Relaxed structures: Hg2SeTe

In Hg2SeTe, a fraction x of the Hg atoms was replaced by Zn. Every composition used one cell of 16 atoms with 8 of these sites, and the atoms and the lattice relaxed.

Zn3Hg5Se4Te4 (P1), relaxed in PBEsol (VASP):
16
Lattice="-4.355 4.3392 -0.0013 -4.3779 -4.362 0.008 4.357 -0.0016 12.217" pbc="T T T"
Te -6.635 -0.113 1.389
Te -2.022 0.059 1.384
Hg -2.39 -2.182 3.017
Zn -2.021 2.16 2.968
Te -4.256 2.101 4.38
Se -4.534 -2.137 4.554
Hg -0.002 -0.011 6.009
Hg -4.364 0.019 6.215
Se -2.14 -0.146 7.643
Se 2.126 0.138 7.635
Zn -2.264 -2.183 9.029
Hg -2.179 2.172 9.02
Se 0.095 2.263 10.453
Te -0.125 -2.287 10.565
Hg 0.029 0.116 12.046
Zn 0.044 4.187 11.964

ZnHgSeTe (C2), relaxed in r2SCAN (VASP):
{"group": "C2", "cell": {"a": 25.011, "b": 6.149, "c": 6.167, "beta": 104.11}, "sites": [["Hg", "4c", 0.0574, 0.8052, 0.3094], ["Hg", "4c", 0.1815, 0.2946, 0.4099], ["Se", "2a", 0, 0.5228, 0], ["Se", "2b", 0, 0.0902, 0.5], ["Se", "4c", 0.1176, 0.0518, 0.0893], ["Te", "4c", 0.123, 0.56, 0.6511], ["Te", "4c", 0.2499, 0.0664, 0.7688], ["Zn", "4c", 0.0581, 0.3, 0.8141], ["Zn", "4c", 0.1837, 0.8302, 0.9483]]}

ZnHgSeTe (C2), relaxed in PBEsol (VASP):
{"group": "C2", "cell": {"a": 24.878, "b": 6.1, "c": 6.121, "beta": 104.12}, "sites": [["Hg", "4c", 0.0575, 0.8063, 0.3076], ["Hg", "4c", 0.1817, 0.2954, 0.4104], ["Se", "2a", 0, 0.5241, 0], ["Se", "2b", 0, 0.0881, 0.5], ["Se", "4c", 0.1179, 0.0519, 0.0906], ["Te", "4c", 0.123, 0.5594, 0.65], ["Te", "4c", 0.2499, 0.0664, 0.7687], ["Zn", "4c", 0.0583, 0.2998, 0.8141], ["Zn", "4c", 0.1838, 0.8292, 0.9466]]}

Zn3HgSe2Te2 (Cm), relaxed in r2SCAN (VASP):
{"group": "Cm", "cell": {"a": 8.512, "b": 8.515, "c": 12.688, "beta": 109.47}, "sites": [["Hg", "2a", 0.027, 0.5, 0.0216], ["Hg", "2a", 0.2501, 0, 0.4959], ["Se", "2a", 0.053, 0, 0.6261], ["Se", "2a", 0.345, 0.5, 0.1539], ["Se", "4b", 0.1893, 0.2678, 0.3771], ["Te", "2a", 0.0785, 0.5, 0.635], ["Te", "2a", 0.3078, 0, 0.1452], ["Te", "4b", 0.4351, 0.2589, 0.8786], ["Zn", "2a", 0.2574, 0.5, 0.5018], ["Zn", "2a", 0.4927, 0.5, 0.0164], ["Zn", "4b", 0.1205, 0.2323, 0.7494], ["Zn", "4b", 0.3848, 0.256, 0.2678]]}

Zn3HgSe2Te2 (Cm), relaxed in PBEsol (VASP):
{"group": "Cm", "cell": {"a": 8.453, "b": 8.458, "c": 12.609, "beta": 109.48}, "sites": [["Hg", "2a", 0.0261, 0.5, 0.0219], ["Hg", "2a", 0.25, 0, 0.4968], ["Se", "2a", 0.053, 0, 0.6257], ["Se", "2a", 0.3439, 0.5, 0.1534], ["Se", "4b", 0.1894, 0.2669, 0.3772], ["Te", "2a", 0.0793, 0.5, 0.6358], ["Te", "2a", 0.307, 0, 0.1449], ["Te", "4b", 0.4358, 0.2584, 0.8786], ["Zn", "2a", 0.2566, 0.5, 0.5014], ["Zn", "2a", 0.4915, 0.5, 0.0155], ["Zn", "4b", 0.1216, 0.232, 0.7496], ["Zn", "4b", 0.3849, 0.2561, 0.2677]]}

Zn2SeTe (I-42m), relaxed in PBEsol (VASP):
{"group": "I-42m", "cell": {"a": 5.862, "c": 23.345}, "sites": [["Se", "4c", 0, 0.5, 0], ["Se", "4e", 0, 0, 0.3818], ["Te", "4d", 0, 0.5, 0.25], ["Te", "4e", 0, 0, 0.1226], ["Zn", "8i", 0.2331, 0.2331, 0.6827], ["Zn", "8i", 0.2448, 0.2448, 0.4421]]}
